Relaxed structures: ZrSeTe

In ZrSeTe, every Zr atom was replaced by Ti, Mo or Sn. Each began in the structure of ZrSeTe, and the atoms and the lattice relaxed within its symmetry.

ZrSeTe (P-3m1), relaxed in rVV10 (our DFT code):
{"group": "P-3m1", "cell": {"a": 3.918, "c": 13.01}, "sites": [["Se", "2d", "1/3", "2/3", 0.8851], ["Te", "2d", "1/3", "2/3", 0.3757], ["Zr", "2c", 0, 0, 0.2302]]}

ZrSeTe (P-3m1), relaxed in LDA (GPAW):
{"group": "P-3m1", "cell": {"a": 3.762, "c": 12.478}, "sites": [["Se", "2d", "1/3", "2/3", 0.8876], ["Te", "2d", "1/3", "2/3", 0.3831], ["Zr", "2c", 0, 0, 0.2329]]}

ZrSeTe (P-3m1), relaxed in r2SCAN+rVV10 (our DFT code):
{"group": "P-3m1", "cell": {"a": 3.892, "c": 12.982}, "sites": [["Se", "2d", "1/3", "2/3", 0.8825], ["Te", "2d", "1/3", "2/3", 0.3736], ["Zr", "2c", 0, 0, 0.2308]]}

TiSeTe (P-3m1), relaxed in rVV10 (our DFT code):
{"group": "P-3m1", "cell": {"a": 3.693, "c": 12.995}, "sites": [["Se", "2d", "1/3", "2/3", 0.885], ["Te", "2d", "1/3", "2/3", 0.3672], ["Ti", "2c", 0, 0, 0.2245]]}

TiSeTe (P-3m1), relaxed in LDA (GPAW):
{"group": "P-3m1", "cell": {"a": 3.54, "c": 12.414}, "sites": [["Se", "2d", "1/3", "2/3", 0.8893], ["Te", "2d", "1/3", "2/3", 0.373], ["Ti", "2c", 0, 0, 0.2264]]}

TiSeTe (P-3m1), relaxed in r2SCAN+rVV10 (our DFT code):
{"group": "P-3m1", "cell": {"a": 3.656, "c": 12.978}, "sites": [["Se", "2d", "1/3", "2/3", 0.8832], ["Te", "2d", "1/3", "2/3", 0.3647], ["Ti", "2c", 0, 0, 0.2246]]}

MoSeTe (P-3m1), unstable to distortion according to a learned potential, relaxed in rVV10 (our DFT code):
{"group": "P-3m1", "cell": {"a": 3.459, "c": 13.8}, "sites": [["Mo", "2c", 0, 0, 0.2254], ["Se", "2d", "1/3", "2/3", 0.8927], ["Te", "2d", "1/3", "2/3", 0.3672]]}

MoSeTe (P-3m1), unstable to distortion according to a learned potential, relaxed in LDA (GPAW):
{"group": "P-3m1", "cell": {"a": 3.321, "c": 13.529}, "sites": [["Mo", "2c", 0, 0, 0.2221], ["Se", "2d", "1/3", "2/3", 0.897], ["Te", "2d", "1/3", "2/3", 0.3647]]}

MoSeTe (P-3m1), unstable to distortion according to a learned potential, relaxed in r2SCAN+rVV10 (our DFT code):
{"group": "P-3m1", "cell": {"a": 3.401, "c": 13.828}, "sites": [["Mo", "2c", 0, 0, 0.2255], ["Se", "2d", "1/3", "2/3", 0.8903], ["Te", "2d", "1/3", "2/3", 0.3647]]}

SnSeTe (P-3m1), relaxed in rVV10 (our DFT code):
{"group": "P-3m1", "cell": {"a": 4.251, "c": 11.227}, "sites": [["Se", "2d", "1/3", "2/3", 0.9065], ["Sn", "2c", 0, 0, 0.2303], ["Te", "2d", "1/3", "2/3", 0.3966]]}

SnSeTe (P-3m1), relaxed in LDA (GPAW):
{"group": "P-3m1", "cell": {"a": 4.069, "c": 10.936}, "sites": [["Se", "2d", "1/3", "2/3", 0.9088], ["Sn", "2c", 0, 0, 0.23], ["Te", "2d", "1/3", "2/3", 0.3957]]}

MoSeTe (P-3m1), held on the lattice of ZrSeTe, spin-polarized, relaxed in rVV10 (our DFT code):
{"group": "P-3m1", "cell": {"a": 3.918, "c": 13.011}, "sites": [["Mo", "2c", 0, 0, 0.2216], ["Se", "2d", "1/3", "2/3", 0.8793], ["Te", "2d", "1/3", "2/3", 0.3587]]}

MoSeTe (P-3m1), held on the lattice of ZrSeTe, spin-polarized, relaxed in LDA (GPAW) (doubtful):
{"group": "P-3m1", "cell": {"a": 3.762, "c": 12.48}, "sites": [["Mo", "2c", 0, 0, 0.2248], ["Se", "2d", "1/3", "2/3", 0.8854], ["Te", "2d", "1/3", "2/3", 0.3626]]}

MoSeTe (P-3m1), held on the lattice of ZrSeTe, spin-polarized, relaxed in r2SCAN+rVV10 (our DFT code):
{"group": "P-3m1", "cell": {"a": 3.892, "c": 12.982}, "sites": [["Mo", "2c", 0, 0, 0.2177], ["Se", "2d", "1/3", "2/3", 0.8802], ["Te", "2d", "1/3", "2/3", 0.3524]]}
